Relaxed structures: SrPbZr2O6

A uniaxial stress strained SrPbZr2O6 along [100]. Positive strain is tensile. The atoms and the rest of the lattice relaxed, so that the only stress is the imposed one.

SrPbZr2O6 (I-42m), +1% uniaxial strain along [100], relaxed in PBEsol (VASP):
{"group": "I222", "cell": {"a": 5.739, "b": 5.815, "c": 8.336}, "sites": [["O", "2b", 0, 0.5, 0.5], ["O", "2d", 0, 0.5, 0], ["O", "8k", 0.1923, 0.1933, 0.2469], ["Pb", "2c", 0, 0, 0.5], ["Sr", "2a", 0, 0, 0], ["Zr", "4j", 0, 0.5, 0.25]]}

SrPbZr2O6 (I-42m), +2% uniaxial strain along [100], relaxed in PBEsol (VASP):
{"group": "I222", "cell": {"a": 5.721, "b": 5.873, "c": 8.32}, "sites": [["O", "2b", 0, 0.5, 0.5], ["O", "2d", 0, 0.5, 0], ["O", "8k", 0.1928, 0.1948, 0.2471], ["Pb", "2c", 0, 0, 0.5], ["Sr", "2a", 0, 0, 0], ["Zr", "4j", 0, 0.5, 0.25]]}

SrPbZr2O6 (I-42m), +3% uniaxial strain along [100], relaxed in PBEsol (VASP):
{"group": "I222", "cell": {"a": 5.703, "b": 5.93, "c": 8.305}, "sites": [["O", "2b", 0, 0.5, 0.5], ["O", "2d", 0, 0.5, 0], ["O", "8k", 0.1933, 0.1962, 0.2473], ["Pb", "2c", 0, 0, 0.5], ["Sr", "2a", 0, 0, 0], ["Zr", "4j", 0, 0.5, 0.25]]}

SrPbZr2O6 (I-42m), +3% uniaxial strain along [100], other dimensions held, relaxed in PBEsol (VASP):
{"group": "I222", "cell": {"a": 5.758, "b": 5.93, "c": 8.352}, "sites": [["O", "2b", 0, 0.5, 0.5], ["O", "2d", 0, 0.5, 0], ["O", "8k", 0.195, 0.1971, 0.2475], ["Pb", "2c", 0, 0, 0.5], ["Sr", "2a", 0, 0, 0], ["Zr", "4j", 0, 0.5, 0.25]]}
